Relaxed structures from a DFT study of interstitial N in WSe2 (P63/mmc)

They can include metastable forms and reference structures, such as a clean host or a free molecule. Learned potentials proposed many of the starting structures, and made any amorphous part.

A periodic cell (NSe36W18, charge -2, net moment 1 μB), relaxed in HSE06:
55
Lattice="9.9001 0 0 4.95 8.5737 0 0 0 13.1509" pbc="T T T"
N 14.818 8.524 0.031
Se 8.295 0.925 1.6
Se 1.646 0.956 1.617
Se 6.59 3.811 1.649
Se 9.901 3.808 1.641
Se 8.247 6.673 1.64
Se 11.543 6.668 1.646
Se 4.943 6.755 1.582
Se 4.951 0.971 1.656
Se 3.314 3.813 1.655
W 3.299 1.91 3.328
W 6.609 1.904 3.312
W 9.906 1.89 3.285
W 4.952 4.777 3.311
W 8.24 4.756 3.286
W 11.547 4.751 3.291
W 6.587 7.636 3.28
W 9.887 7.626 3.29
W 13.205 7.625 3.278
Se 8.264 0.949 4.94
Se 6.601 3.816 4.945
Se 9.898 3.812 4.936
Se 4.952 6.689 4.938
Se 8.248 6.669 4.932
Se 11.541 6.667 4.932
Se 1.648 0.953 4.952
Se 4.962 0.95 4.955
Se 3.301 3.83 4.954
Se 3.305 1.905 8.212
Se 6.604 1.904 8.213
Se 9.897 1.886 8.209
Se 11.548 4.744 8.187
Se 4.952 4.763 8.209
Se 8.25 4.758 8.199
Se 6.585 7.624 8.204
Se 9.889 7.624 8.185
Se 13.204 7.622 8.188
W 9.902 3.8 9.838
W 8.244 6.672 9.832
W 11.554 6.667 9.809
W 1.647 0.947 9.867
W 4.962 0.946 9.851
W 8.261 0.933 9.866
W 3.302 3.823 9.851
W 6.61 3.818 9.858
W 4.941 6.686 9.86
Se 3.308 1.906 11.498
Se 6.601 1.9 11.503
Se 9.903 1.852 11.54
Se 4.948 4.766 11.502
Se 8.258 4.767 11.495
Se 11.541 4.769 11.489
Se 6.564 7.639 11.538
Se 9.904 7.603 11.487
Se 13.21 7.62 11.539

A periodic cell (NSe36W18, charge +1), relaxed in DD-RSH-CAM:
55
Lattice="9.9001 0 0 4.95 8.5737 0 0 0 13.1509" pbc="T T T"
Se 1.652 0.949 1.588
Se 4.949 0.946 1.595
Se 8.248 0.948 1.587
Se 3.308 3.804 1.582
Se 6.597 3.804 1.581
Se 9.9 3.816 1.594
Se 4.951 6.659 1.59
Se 8.25 6.67 1.581
Se 11.552 6.669 1.581
W 3.292 1.899 3.243
W 6.595 1.898 3.241
W 9.895 1.892 3.238
W 4.947 4.748 3.243
W 8.225 4.768 3.232
W 11.566 4.766 3.231
W 6.598 7.611 3.238
W 9.896 7.606 3.243
W 13.194 7.609 3.238
Se 9.901 3.846 4.841
Se 1.653 0.94 4.889
Se 4.95 0.947 4.895
Se 8.245 0.94 4.887
Se 3.303 3.808 4.899
Se 6.6 3.805 4.899
Se 4.952 6.662 4.895
Se 8.246 6.67 4.898
Se 11.556 6.667 4.897
Se 9.905 2.491 7.339
Se 4.952 4.76 8.244
Se 11.615 4.816 8.248
Se 9.899 7.621 8.247
Se 3.241 1.867 8.272
Se 6.645 1.865 8.279
Se 8.187 4.814 8.253
Se 6.558 7.66 8.262
Se 13.238 7.662 8.279
N 9.905 1.688 8.99
W 9.915 3.642 9.784
W 4.943 0.939 9.917
W 3.318 3.797 9.892
W 6.594 3.796 9.895
W 4.962 6.663 9.932
W 8.224 6.707 9.908
W 11.57 6.696 9.912
W 1.613 0.921 9.994
W 8.293 0.936 9.997
Se 8.3 4.723 11.471
Se 11.507 4.717 11.478
Se 3.302 1.902 11.581
Se 6.582 1.898 11.581
Se 4.953 4.734 11.568
Se 6.603 7.585 11.621
Se 9.896 7.602 11.563
Se 13.197 7.589 11.606
Se 9.902 1.906 11.699

A periodic cell (NSe36W18, net moment 1 μB), relaxed in DD-RSH-CAM:
55
Lattice="9.9001 0 0 4.95 8.5737 0 0 0 13.1509" pbc="T T T"
Se 4.935 0.949 1.559
Se 8.232 0.95 1.566
Se 1.641 0.951 1.573
Se 3.291 3.817 1.563
Se 6.579 3.816 1.562
Se 9.886 3.815 1.563
Se 4.934 6.666 1.563
Se 8.239 6.673 1.558
Se 11.532 6.668 1.567
W 3.296 1.912 3.213
W 6.57 1.903 3.209
W 9.874 1.905 3.217
W 4.93 4.762 3.225
W 8.226 4.769 3.207
W 11.535 4.758 3.216
W 6.582 7.599 3.214
W 9.878 7.617 3.223
W 13.181 7.608 3.216
Se 1.662 0.94 4.832
Se 8.207 0.945 4.849
Se 4.94 0.955 4.877
Se 3.287 3.812 4.881
Se 6.588 3.811 4.873
Se 9.875 3.841 4.85
Se 4.935 6.67 4.881
Se 8.236 6.664 4.877
Se 11.537 6.665 4.876
Se 10.109 1.778 7.171
Se 3.277 1.903 8.293
Se 6.668 1.904 8.296
Se 8.297 4.714 8.296
Se 11.512 4.72 8.301
Se 4.955 4.769 8.278
Se 9.909 7.622 8.272
Se 6.597 7.655 8.297
Se 13.223 7.677 8.304
N 9.873 1.925 8.994
W 4.969 0.957 9.93
W 3.307 3.816 9.932
W 6.618 3.818 9.937
W 4.963 6.681 9.935
W 8.269 6.664 9.932
W 11.558 6.674 9.933
W 1.592 1.003 9.988
W 8.317 0.993 10.007
W 9.906 3.741 10.009
Se 3.311 1.904 11.585
Se 6.595 1.908 11.598
Se 4.956 4.767 11.584
Se 8.254 4.772 11.602
Se 11.562 4.768 11.598
Se 6.617 7.627 11.585
Se 9.909 7.624 11.577
Se 13.201 7.613 11.597
Se 9.906 1.901 11.751

A periodic cell (NSe36W18, charge -1), relaxed in DD-RSH-CAM:
55
Lattice="9.9001 0 0 4.95 8.5737 0 0 0 13.1509" pbc="T T T"
Se 4.935 0.951 1.549
Se 8.24 6.671 1.547
Se 1.639 0.953 1.554
Se 8.23 0.952 1.554
Se 3.29 3.817 1.554
Se 6.579 3.817 1.554
Se 9.885 3.815 1.553
Se 4.933 6.666 1.555
Se 11.53 6.671 1.551
W 3.288 1.903 3.198
W 6.572 1.9 3.2
W 9.878 1.901 3.21
W 4.929 4.76 3.213
W 8.229 4.769 3.198
W 11.53 4.765 3.2
W 6.588 7.608 3.197
W 9.877 7.617 3.209
W 13.172 7.612 3.201
Se 1.664 0.936 4.832
Se 8.211 0.941 4.839
Se 9.883 3.845 4.84
Se 4.935 0.954 4.865
Se 3.281 3.81 4.865
Se 6.59 3.808 4.863
Se 4.934 6.676 4.863
Se 8.233 6.668 4.865
Se 11.533 6.669 4.866
Se 9.951 1.913 7.152
Se 3.237 1.885 8.309
Se 6.684 1.889 8.307
Se 8.317 4.709 8.313
Se 11.51 4.705 8.311
Se 4.964 4.762 8.285
Se 9.911 7.619 8.289
Se 6.594 7.689 8.313
Se 13.238 7.685 8.307
N 9.915 1.898 9.016
W 4.968 0.96 9.939
W 3.309 3.807 9.935
W 6.631 3.808 9.939
W 4.971 6.682 9.941
W 8.261 6.667 9.945
W 11.574 6.669 9.939
W 1.595 0.993 10.033
W 8.335 0.991 10.023
W 9.916 3.722 10.029
Se 3.326 1.908 11.606
Se 6.6 1.904 11.603
Se 4.964 4.759 11.582
Se 8.259 4.766 11.607
Se 11.572 4.766 11.602
Se 6.618 7.608 11.611
Se 9.916 7.619 11.576
Se 13.208 7.606 11.604
Se 9.906 1.896 11.782

A periodic cell (NSe36W18, charge -3), relaxed in DD-RSH-CAM:
55
Lattice="9.9001 0 0 4.95 8.5737 0 0 0 13.1509" pbc="T T T"
N 14.824 8.538 0.022
Se 4.95 6.78 1.523
Se 1.616 0.94 1.576
Se 8.304 0.93 1.563
Se 9.903 3.809 1.636
Se 8.251 6.671 1.636
Se 11.546 6.669 1.639
Se 4.957 0.977 1.652
Se 3.323 3.816 1.655
Se 6.59 3.814 1.655
W 3.285 1.899 3.321
W 6.607 1.906 3.327
W 9.897 1.883 3.273
W 11.551 4.748 3.287
W 4.955 4.778 3.333
W 8.242 4.751 3.289
W 6.57 7.63 3.265
W 9.891 7.633 3.284
W 13.217 7.628 3.261
Se 1.636 0.943 4.944
Se 8.267 0.944 4.938
Se 9.904 3.81 4.937
Se 4.951 6.694 4.94
Se 8.249 6.674 4.926
Se 11.548 6.67 4.924
Se 4.951 0.956 4.958
Se 3.302 3.817 4.956
Se 6.613 3.82 4.962
Se 3.3 1.902 8.217
Se 6.601 1.899 8.217
Se 9.897 1.88 8.209
Se 4.947 4.764 8.209
Se 8.244 4.755 8.19
Se 11.545 4.755 8.19
Se 6.582 7.626 8.204
Se 9.896 7.615 8.183
Se 13.213 7.628 8.192
W 9.898 3.797 9.828
W 8.242 6.671 9.822
W 11.568 6.677 9.817
W 1.637 0.943 9.879
W 4.958 0.937 9.856
W 8.272 0.934 9.877
W 3.297 3.825 9.855
W 6.609 3.821 9.857
W 4.946 6.693 9.871
Se 3.305 1.904 11.503
Se 6.596 1.901 11.506
Se 4.945 4.764 11.508
Se 8.257 4.766 11.494
Se 11.535 4.768 11.492
Se 9.9 7.598 11.493
Se 9.898 1.83 11.582
Se 6.55 7.639 11.574
Se 13.245 7.641 11.586

A periodic cell (NSe36W18, charge -2, net moment 1 μB), relaxed in DD-RSH-CAM:
55
Lattice="9.9001 0 0 4.95 8.5737 0 0 0 13.1509" pbc="T T T"
N 14.819 8.524 0.031
Se 8.294 0.925 1.602
Se 1.645 0.956 1.616
Se 6.59 3.811 1.646
Se 9.902 3.808 1.639
Se 8.248 6.673 1.638
Se 11.543 6.669 1.644
Se 4.943 6.754 1.584
Se 4.952 0.972 1.652
Se 3.314 3.813 1.651
W 3.298 1.91 3.328
W 6.609 1.904 3.312
W 9.906 1.891 3.288
W 4.951 4.777 3.312
W 8.24 4.756 3.287
W 11.547 4.751 3.292
W 6.588 7.635 3.283
W 9.887 7.627 3.292
W 13.204 7.625 3.282
Se 8.264 0.95 4.946
Se 6.601 3.815 4.949
Se 9.898 3.814 4.942
Se 4.953 6.688 4.944
Se 8.249 6.669 4.938
Se 11.541 6.667 4.938
Se 1.649 0.953 4.958
Se 4.962 0.952 4.959
Se 3.302 3.829 4.959
Se 3.306 1.905 8.206
Se 6.602 1.904 8.207
Se 9.896 1.886 8.203
Se 11.548 4.745 8.182
Se 4.952 4.761 8.203
Se 8.25 4.758 8.195
Se 6.585 7.623 8.198
Se 9.889 7.622 8.18
Se 13.203 7.622 8.181
W 9.902 3.8 9.836
W 8.244 6.672 9.831
W 11.555 6.667 9.809
W 1.647 0.948 9.863
W 4.962 0.946 9.85
W 8.26 0.934 9.863
W 3.302 3.823 9.85
W 6.61 3.818 9.857
W 4.941 6.685 9.857
Se 3.307 1.905 11.5
Se 6.6 1.9 11.506
Se 9.903 1.852 11.539
Se 4.947 4.766 11.505
Se 8.258 4.767 11.498
Se 11.541 4.769 11.493
Se 6.565 7.639 11.537
Se 9.903 7.602 11.491
Se 13.21 7.62 11.54

A periodic cell (NSe36W18, atomic moments summing to 0.8 μB), relaxed in r2SCAN+rVV10:
55
Lattice="9.9001 0 0 4.95 8.5737 0 0 0 13.1509" pbc="T T T"
Se 1.649 0.939 1.559
Se 4.94 0.939 1.563
Se 8.236 0.937 1.56
Se 3.3 3.803 1.56
Se 6.588 3.801 1.559
Se 9.892 3.804 1.569
Se 4.943 6.65 1.56
Se 8.247 6.659 1.556
Se 11.537 6.658 1.557
W 3.293 1.895 3.219
W 6.581 1.893 3.218
W 9.889 1.88 3.216
W 4.94 4.744 3.231
W 8.224 4.758 3.216
W 11.554 4.755 3.215
W 6.596 7.594 3.212
W 9.888 7.602 3.227
W 13.184 7.592 3.213
Se 9.893 3.832 4.839
Se 1.663 0.917 4.853
Se 4.941 0.943 4.888
Se 8.222 0.918 4.853
Se 3.292 3.8 4.894
Se 6.594 3.797 4.894
Se 4.945 6.658 4.886
Se 8.239 6.659 4.89
Se 11.546 6.659 4.89
Se 9.897 2.143 7.155
Se 3.242 1.896 8.291
Se 6.662 1.896 8.294
Se 8.28 4.742 8.286
Se 11.532 4.744 8.286
Se 4.956 4.765 8.266
Se 9.906 7.63 8.259
Se 6.578 7.687 8.283
Se 13.235 7.682 8.284
N 9.904 1.869 8.989
W 4.956 0.959 9.929
W 3.303 3.817 9.929
W 6.616 3.817 9.93
W 4.963 6.683 9.933
W 8.253 6.69 9.926
W 11.564 6.688 9.925
W 1.598 0.991 10.011
W 8.315 0.99 10.009
W 9.912 3.737 9.99
Se 3.314 1.913 11.604
Se 6.593 1.909 11.603
Se 4.958 4.765 11.585
Se 8.262 4.775 11.588
Se 11.554 4.774 11.589
Se 6.612 7.616 11.607
Se 9.907 7.625 11.578
Se 13.201 7.612 11.603
Se 9.902 1.909 11.758
